Relaxed structures from a DFT study of Cl on O's site in Sc2O3 (Ia-3)

They can include metastable forms and reference structures, such as a clean host or a free molecule. Learned potentials proposed many of the starting structures, and made any amorphous part.

A periodic cell (ClO47Sc32, net moment 1 μB), relaxed in HSE06:
80
Lattice="0 0 -9.8336 0 9.8336 0 9.8336 0 0" pbc="T T T"
Sc 0.009 0.003 -9.815
Sc 4.934 0.011 -9.82
Sc 7.314 2.1 -9.772
Sc 2.465 2.829 -9.831
Sc 0.017 4.978 -9.766
Sc 7.375 7.038 -9.819
Sc 2.473 7.705 -9.815
O 3.521 1.303 -8.911
O 6.28 3.63 -8.865
O 1.408 6.211 -8.873
O 8.46 8.547 -8.9
O 3.995 8.43 -8.554
O 8.886 1.39 -8.534
O 0.934 3.52 -8.527
O 3.616 4.042 -8.54
O 5.874 6.302 -8.539
O 6.202 0.929 -8.444
O 8.551 5.869 -8.411
O 1.302 8.88 -8.445
Sc 4.847 2.533 -7.701
Sc 0.029 7.345 -7.738
Sc 7.034 4.903 -7.355
Sc 2.854 9.801 -7.398
Sc 7.694 9.829 -7.398
Sc 2.156 4.849 -7.315
Sc 0.007 2.449 -7.008
Sc 4.928 7.357 -7.022
O 1.358 0.94 -6.36
O 4.146 1.235 -6.281
O 8.543 3.96 -6.261
O 3.639 5.88 -6.301
O 8.863 8.375 -6.25
O 6.221 8.857 -6.3
O 5.908 3.509 -6.184
O 0.945 6.316 -6.183
O 8.466 1.237 -5.868
O 6.313 6.188 -5.856
O 3.535 8.514 -5.855
O 1.327 3.651 -5.838
Sc 2.75 2.27 -5.232
Sc 9.827 9.655 -5.101
Sc 7.386 2.797 -4.881
Sc 4.904 4.884 -4.944
Sc 9.83 4.925 -4.891
Sc 2.479 7.016 -4.913
Sc 7.351 7.7 -4.91
Sc 4.932 9.788 -4.899
O 6.324 1.275 -3.957
O 3.551 3.646 -3.954
O 8.442 6.229 -3.954
O 1.412 8.574 -3.97
Cl 0.866 1.649 -3.736
O 3.636 0.944 -3.573
O 3.979 6.308 -3.619
O 5.889 8.42 -3.606
O 8.575 8.912 -3.572
O 8.851 3.581 -3.513
O 6.204 3.97 -3.515
O 1.29 5.877 -3.508
Sc 4.915 2.452 -2.806
Sc 0.007 7.39 -2.797
Sc 7.048 0.006 -2.456
Sc 2.813 4.923 -2.456
Sc 7.702 4.963 -2.453
Sc 2.197 9.781 -2.408
Sc 4.934 7.363 -2.103
Sc 9.694 2.613 -1.831
O 6.206 5.884 -1.385
O 3.649 8.889 -1.383
O 8.515 0.971 -1.339
O 5.846 1.388 -1.281
O 3.969 3.529 -1.308
O 1.271 4.036 -1.328
O 8.898 6.341 -1.27
O 0.972 8.452 -1.284
O 1.374 1.308 -0.958
O 3.534 6.216 -0.949
O 6.32 8.553 -0.934
O 8.374 3.704 -0.82
Sc 4.923 4.923 -0.011

A periodic cell (ClO47Sc32, charge -1), relaxed in HSE06:
80
Lattice="0 0 -9.8336 0 9.8336 0 9.8336 0 0" pbc="T T T"
Sc 0.011 0.004 -9.81
Sc 4.938 0.023 -9.809
Sc 7.299 2.1 -9.754
Sc 0.033 4.978 -9.754
Sc 7.38 7.04 -9.825
Sc 2.475 7.703 -9.81
O 3.52 1.317 -8.911
O 6.273 3.641 -8.866
O 1.401 6.224 -8.897
O 8.467 8.543 -8.901
O 3.605 4.092 -8.61
O 5.883 6.315 -8.552
O 3.996 8.44 -8.552
O 6.218 0.9 -8.452
O 8.887 1.389 -8.531
O 0.938 3.512 -8.517
O 8.559 5.871 -8.413
O 1.306 8.884 -8.443
Sc 0.051 7.331 -7.734
Sc 4.77 2.605 -7.649
Sc 7.043 4.904 -7.358
Sc 2.861 9.816 -7.392
Sc 7.696 9.827 -7.399
Sc 2.224 4.763 -7.252
Sc 0.008 2.45 -6.999
Sc 4.934 7.366 -7.025
O 1.352 0.931 -6.358
O 4.159 1.213 -6.279
O 8.549 3.969 -6.264
O 3.635 5.944 -6.321
O 6.23 8.857 -6.294
O 5.97 3.493 -6.195
O 0.947 6.311 -6.172
O 8.869 8.367 -6.246
O 8.469 1.235 -5.863
O 6.309 6.181 -5.875
O 1.274 3.632 -5.791
O 3.533 8.528 -5.848
Sc 2.761 2.305 -5.263
Sc 9.827 9.655 -5.1
Sc 4.832 4.809 -5.029
Sc 7.388 2.799 -4.878
Sc 9.825 4.931 -4.895
Sc 2.481 7.027 -4.916
Sc 7.341 7.686 -4.915
Sc 4.927 9.793 -4.897
O 6.333 1.269 -3.953
O 1.409 8.578 -3.966
O 3.528 3.632 -3.912
O 8.431 6.228 -3.949
Cl 0.878 1.643 -3.728
O 3.651 0.929 -3.554
O 3.963 6.304 -3.63
O 5.891 8.415 -3.609
O 8.572 8.91 -3.569
O 8.853 3.579 -3.508
O 6.197 3.955 -3.522
O 1.282 5.884 -3.5
Sc 4.913 2.453 -2.805
Sc 0.004 7.388 -2.794
Sc 7.045 0.004 -2.453
Sc 2.816 4.927 -2.46
Sc 7.69 4.955 -2.462
Sc 2.203 9.783 -2.406
Sc 4.927 7.358 -2.119
Sc 9.688 2.611 -1.826
O 6.21 5.894 -1.402
O 3.651 8.89 -1.381
O 8.513 0.967 -1.334
O 5.849 1.391 -1.278
O 3.978 3.529 -1.312
O 1.27 4.033 -1.328
O 8.899 6.337 -1.272
O 0.969 8.454 -1.284
O 1.372 1.307 -0.955
O 3.539 6.225 -0.96
O 6.32 8.554 -0.937
O 8.37 3.702 -0.818
Sc 2.468 2.839 0
Sc 4.933 4.924 -0.027

A periodic cell (ClO47Sc32, net moment 1 μB), relaxed in HSE06:
80
Lattice="0 0 -9.8336 0 9.8336 0 9.8336 0 0" pbc="T T T"
Sc 7.33 2.096 -9.809
Sc 2.462 2.812 -9.824
Sc 4.911 4.924 -9.828
Sc 0.001 5 -9.766
Sc 7.384 7.036 -9.811
O 3.529 1.282 -8.918
O 6.287 3.623 -8.881
O 1.417 6.23 -8.872
O 8.464 8.56 -8.919
O 8.884 1.398 -8.569
O 3.984 8.414 -8.553
O 6.2 0.932 -8.465
O 0.926 3.539 -8.544
O 5.865 6.292 -8.536
O 1.308 8.931 -8.539
O 3.621 3.965 -8.444
O 8.545 5.872 -8.41
Sc 4.929 2.458 -7.761
Sc 0.076 7.424 -7.702
Sc 2.1 4.912 -7.368
Sc 7.036 4.912 -7.359
Sc 2.797 9.751 -7.366
Sc 7.689 9.822 -7.399
Sc 0 2.436 -7.03
Sc 4.922 7.362 -7.021
O 1.36 0.994 -6.381
O 4.064 1.348 -6.262
O 8.545 3.943 -6.263
O 3.62 5.852 -6.316
O 8.747 8.328 -6.282
O 6.188 8.889 -6.313
O 5.859 3.511 -6.2
O 0.902 6.224 -6.201
O 8.456 1.228 -5.919
O 1.419 3.624 -5.873
O 6.301 6.193 -5.856
O 3.59 8.526 -5.838
Sc 0.103 9.53 -5.22
Sc 2.669 2.19 -5.116
Sc 2.418 7.042 -4.978
Sc 7.388 2.774 -4.908
Sc 0.002 4.897 -4.891
Sc 4.93 4.936 -4.912
Sc 7.351 7.705 -4.906
Sc 4.94 9.801 -4.916
O 6.311 1.282 -3.967
O 3.553 3.642 -4
O 8.437 6.197 -3.97
O 1.438 8.546 -3.92
Cl 0.741 1.54 -3.757
O 3.596 0.965 -3.579
O 3.98 6.311 -3.625
O 5.862 8.443 -3.615
O 8.566 8.859 -3.577
O 8.847 3.564 -3.521
O 6.2 3.973 -3.523
O 1.287 5.861 -3.532
Sc 4.918 2.459 -2.808
Sc 9.83 7.381 -2.805
Sc 2.808 4.937 -2.47
Sc 7.699 4.958 -2.456
Sc 7.059 9.826 -2.479
Sc 2.178 9.764 -2.407
Sc 4.93 7.36 -2.11
Sc 9.711 2.631 -1.844
O 8.511 0.987 -1.373
O 6.194 5.867 -1.375
O 3.647 8.883 -1.392
O 5.838 1.381 -1.296
O 3.962 3.535 -1.301
O 1.276 4.049 -1.334
O 8.885 6.337 -1.278
O 0.958 8.445 -1.299
O 1.375 1.321 -0.98
O 3.53 6.207 -0.947
O 6.319 8.546 -0.945
O 8.381 3.706 -0.83
Sc 9.828 0.005 -0.017
Sc 2.466 7.72 -0.002
Sc 4.919 9.828 0

A periodic cell (ClO47Sc32, charge +1), relaxed in DD-RSH-CAM:
80
Lattice="0 0 -9.8336 0 9.8336 0 9.8336 0 0" pbc="T T T"
Sc 7.328 2.092 -9.805
Sc 2.462 2.813 -9.824
Sc 4.91 4.918 -9.832
Sc -0.001 4.979 -9.784
Sc 7.364 7.031 -9.832
Sc 2.468 7.705 -9.826
O 3.541 1.285 -8.917
O 6.284 3.616 -8.881
O 1.389 6.217 -8.881
O 8.456 8.54 -8.914
O 3.983 8.431 -8.56
O 6.206 0.93 -8.469
O 8.886 1.381 -8.548
O 0.929 3.538 -8.539
O 5.863 6.283 -8.538
O 1.296 8.879 -8.459
O 3.618 3.966 -8.448
O 8.537 5.869 -8.429
Sc 4.939 2.467 -7.763
Sc 0.003 7.353 -7.753
Sc 2.112 4.923 -7.375
Sc 7.029 4.902 -7.363
Sc 2.832 9.803 -7.414
Sc 7.697 9.82 -7.412
Sc 0.011 2.438 -7.029
Sc 4.916 7.356 -7.035
O 1.344 0.924 -6.342
O 4.064 1.345 -6.277
O 8.553 3.943 -6.263
O 3.628 5.85 -6.298
O 8.836 8.367 -6.271
O 6.205 8.87 -6.311
O 5.867 3.518 -6.205
O 0.94 6.305 -6.204
O 8.46 1.232 -5.89
O 1.422 3.628 -5.892
O 6.302 6.195 -5.864
O 3.539 8.526 -5.874
Sc 2.685 2.192 -5.124
Sc 9.804 9.627 -5.119
Sc 7.384 2.791 -4.895
Sc 0.006 4.912 -4.897
Sc 4.942 4.924 -4.913
Sc 2.475 7.012 -4.923
Sc 7.343 7.697 -4.917
Sc 4.934 9.798 -4.923
O 6.297 1.283 -3.973
O 3.565 3.633 -4.003
O 8.452 6.217 -3.975
O 1.394 8.556 -3.982
Cl 0.792 1.6 -3.727
O 3.596 0.952 -3.593
O 3.978 6.296 -3.62
O 5.866 8.438 -3.625
O 8.555 8.89 -3.592
O 8.854 3.584 -3.52
O 6.208 3.969 -3.529
O 1.298 5.865 -3.532
Sc 4.917 2.456 -2.811
Sc 0 7.376 -2.812
Sc 7.041 0.003 -2.473
Sc 2.807 4.918 -2.457
Sc 7.699 4.961 -2.46
Sc 2.182 9.756 -2.407
Sc 4.93 7.356 -2.11
Sc 9.7 2.62 -1.832
O 8.511 0.976 -1.352
O 6.194 5.868 -1.376
O 3.64 8.874 -1.39
O 5.843 1.375 -1.302
O 3.957 3.532 -1.305
O 1.273 4.029 -1.325
O 8.882 6.33 -1.288
O 0.969 8.447 -1.299
O 1.371 1.306 -0.962
O 6.308 8.541 -0.956
O 3.53 6.205 -0.945
O 8.38 3.698 -0.834
Sc 0 9.83 0.001
Sc 4.927 9.825 -0.014

A periodic cell (ClO47Sc32, net moment 1 μB), relaxed in DD-RSH-CAM:
80
Lattice="0 0 -9.8336 0 9.8336 0 9.8336 0 0" pbc="T T T"
Sc 0.008 0.002 -9.816
Sc 4.933 0.01 -9.82
Sc 7.313 2.101 -9.771
Sc 2.467 2.828 -9.83
Sc 0.017 4.978 -9.764
Sc 7.376 7.039 -9.82
Sc 2.474 7.701 -9.812
O 3.528 1.306 -8.906
O 6.273 3.627 -8.862
O 1.401 6.213 -8.87
O 8.465 8.543 -8.898
O 6.205 0.93 -8.451
O 8.883 1.383 -8.532
O 0.939 3.526 -8.523
O 3.616 4.04 -8.55
O 5.877 6.298 -8.537
O 3.992 8.437 -8.55
O 1.304 8.876 -8.45
O 8.549 5.872 -8.417
Sc 4.846 2.533 -7.694
Sc 0.028 7.345 -7.735
Sc 7.035 4.903 -7.356
Sc 2.852 9.802 -7.396
Sc 7.693 9.828 -7.4
Sc 2.162 4.847 -7.315
Sc 0.007 2.45 -7.01
Sc 4.928 7.358 -7.023
O 1.358 0.941 -6.357
O 4.137 1.233 -6.279
O 8.54 3.959 -6.255
O 3.638 5.884 -6.297
O 8.863 8.382 -6.252
O 6.225 8.855 -6.296
O 5.912 3.517 -6.186
O 0.949 6.311 -6.185
O 8.469 1.239 -5.873
O 6.307 6.191 -5.86
O 3.542 8.511 -5.858
O 1.319 3.65 -5.841
Sc 2.747 2.278 -5.233
Sc 9.822 9.658 -5.098
Sc 7.386 2.797 -4.882
Sc 4.906 4.886 -4.944
Sc 9.831 4.924 -4.892
Sc 2.481 7.018 -4.915
Sc 7.35 7.698 -4.91
Sc 4.932 9.79 -4.903
O 6.319 1.279 -3.955
O 3.561 3.644 -3.954
O 8.447 6.23 -3.953
O 1.404 8.571 -3.969
Cl 0.865 1.647 -3.735
O 3.638 0.944 -3.574
O 3.976 6.303 -3.617
O 5.89 8.427 -3.606
O 8.569 8.906 -3.577
O 8.85 3.586 -3.509
O 6.207 3.969 -3.521
O 1.293 5.88 -3.514
Sc 4.915 2.453 -2.804
Sc 0.007 7.388 -2.797
Sc 7.046 0.007 -2.456
Sc 2.812 4.922 -2.457
Sc 7.7 4.963 -2.452
Sc 2.202 9.776 -2.407
Sc 4.934 7.363 -2.105
Sc 9.695 2.614 -1.829
O 6.209 5.886 -1.381
O 3.647 8.885 -1.376
O 8.512 0.976 -1.333
O 5.848 1.383 -1.283
O 3.967 3.535 -1.311
O 1.272 4.032 -1.32
O 8.896 6.335 -1.273
O 0.977 8.455 -1.288
O 1.37 1.309 -0.957
O 3.539 6.218 -0.952
O 6.314 8.551 -0.937
O 8.381 3.7 -0.821
Sc 4.923 4.923 -0.011

A periodic cell (ClO47Sc32, charge -1), relaxed in DD-RSH-CAM:
80
Lattice="0 0 -9.8336 0 9.8336 0 9.8336 0 0" pbc="T T T"
Sc 0.01 0.002 -9.811
Sc 4.936 0.022 -9.809
Sc 7.298 2.101 -9.753
Sc 2.47 2.838 -9.832
Sc 0.032 4.976 -9.753
Sc 7.381 7.041 -9.826
Sc 2.475 7.701 -9.808
O 3.527 1.32 -8.906
O 6.267 3.638 -8.863
O 1.39 6.231 -8.9
O 8.473 8.538 -8.9
O 3.605 4.09 -8.621
O 5.885 6.311 -8.55
O 6.224 0.896 -8.462
O 8.885 1.382 -8.529
O 0.943 3.518 -8.513
O 3.992 8.447 -8.547
O 8.557 5.874 -8.419
O 1.308 8.882 -8.449
Sc 0.05 7.331 -7.731
Sc 4.767 2.607 -7.638
Sc 7.046 4.903 -7.36
Sc 2.857 9.817 -7.39
Sc 7.697 9.825 -7.401
Sc 2.235 4.758 -7.252
Sc 0.008 2.452 -7.002
Sc 4.934 7.366 -7.026
O 1.35 0.933 -6.355
O 4.149 1.21 -6.275
O 8.546 3.968 -6.259
O 3.636 5.949 -6.316
O 6.233 8.854 -6.289
O 5.976 3.502 -6.196
O 0.95 6.306 -6.173
O 8.868 8.374 -6.247
O 8.472 1.236 -5.869
O 6.304 6.184 -5.881
O 1.265 3.631 -5.794
O 3.54 8.527 -5.85
Sc 2.757 2.315 -5.263
Sc 9.822 9.658 -5.098
Sc 4.835 4.812 -5.028
Sc 7.389 2.8 -4.88
Sc 9.827 4.929 -4.896
Sc 2.482 7.029 -4.919
Sc 7.34 7.683 -4.915
Sc 4.927 9.795 -4.9
O 6.328 1.273 -3.951
O 1.4 8.575 -3.965
O 3.538 3.631 -3.91
O 8.436 6.229 -3.948
Cl 0.876 1.641 -3.726
O 3.655 0.927 -3.551
O 3.958 6.301 -3.628
O 5.892 8.421 -3.608
O 8.566 8.903 -3.574
O 8.851 3.584 -3.503
O 6.201 3.952 -3.528
O 1.285 5.886 -3.507
Sc 4.914 2.454 -2.801
Sc 0.004 7.386 -2.794
Sc 7.044 0.005 -2.453
Sc 2.815 4.926 -2.461
Sc 7.689 4.955 -2.461
Sc 2.207 9.777 -2.405
Sc 4.928 7.358 -2.121
Sc 9.689 2.613 -1.823
O 6.212 5.895 -1.398
O 3.649 8.884 -1.375
O 8.51 0.972 -1.329
O 5.851 1.384 -1.279
O 3.975 3.535 -1.316
O 1.271 4.029 -1.321
O 8.896 6.331 -1.275
O 0.974 8.457 -1.288
O 1.367 1.307 -0.954
O 3.546 6.228 -0.962
O 6.314 8.55 -0.94
O 8.376 3.698 -0.819
Sc 4.933 4.923 -0.027

A periodic cell (ClO47Sc32, net moment 1 μB), relaxed in DD-RSH-CAM:
80
Lattice="0 0 -9.8336 0 9.8336 0 9.8336 0 0" pbc="T T T"
Sc 7.33 2.097 -9.808
Sc 2.463 2.812 -9.824
Sc 4.912 4.924 -9.829
Sc 0 4.999 -9.764
Sc 7.386 7.038 -9.812
O 3.534 1.286 -8.916
O 6.281 3.619 -8.879
O 1.41 6.232 -8.868
O 8.469 8.557 -8.915
O 8.883 1.392 -8.567
O 6.202 0.935 -8.47
O 0.929 3.545 -8.542
O 5.868 6.287 -8.534
O 3.979 8.42 -8.549
O 1.309 8.928 -8.547
O 3.619 3.963 -8.45
O 8.542 5.874 -8.416
Sc 4.928 2.457 -7.759
Sc 0.075 7.422 -7.696
Sc 2.102 4.912 -7.368
Sc 7.036 4.912 -7.359
Sc 2.79 9.75 -7.366
Sc 7.687 9.822 -7.4
Sc 0.001 2.436 -7.032
Sc 4.922 7.363 -7.022
O 1.362 0.999 -6.375
O 4.057 1.347 -6.263
O 8.543 3.94 -6.258
O 3.618 5.857 -6.313
O 8.746 8.337 -6.282
O 6.192 8.887 -6.308
O 5.86 3.517 -6.203
O 0.904 6.214 -6.204
O 8.459 1.232 -5.927
O 1.418 3.621 -5.877
O 6.296 6.196 -5.859
O 3.6 8.525 -5.84
Sc 0.101 9.531 -5.218
Sc 2.669 2.193 -5.116
Sc 2.418 7.048 -4.981
Sc 7.388 2.775 -4.908
Sc 0.004 4.896 -4.892
Sc 4.929 4.938 -4.913
Sc 7.351 7.703 -4.908
Sc 4.941 9.803 -4.92
O 6.305 1.286 -3.965
O 3.561 3.639 -4.001
O 8.443 6.198 -3.969
O 1.431 8.543 -3.915
Cl 0.741 1.54 -3.756
O 3.594 0.965 -3.583
O 3.979 6.306 -3.622
O 5.865 8.449 -3.614
O 8.561 8.85 -3.578
O 8.848 3.569 -3.518
O 6.203 3.972 -3.529
O 1.289 5.864 -3.539
Sc 4.918 2.46 -2.808
Sc 9.83 7.379 -2.803
Sc 2.806 4.937 -2.472
Sc 7.698 4.958 -2.457
Sc 7.058 9.827 -2.479
Sc 2.181 9.758 -2.404
Sc 4.931 7.361 -2.111
Sc 9.711 2.63 -1.842
O 8.508 0.99 -1.366
O 6.198 5.87 -1.371
O 3.644 8.879 -1.385
O 5.839 1.377 -1.298
O 3.959 3.541 -1.305
O 1.276 4.045 -1.328
O 8.884 6.33 -1.28
O 0.962 8.448 -1.301
O 1.37 1.322 -0.98
O 3.535 6.21 -0.949
O 6.314 8.544 -0.946
O 8.387 3.701 -0.832
Sc 9.827 0.002 -0.017
Sc 2.466 7.717 0.001
Sc 4.918 9.828 0.001
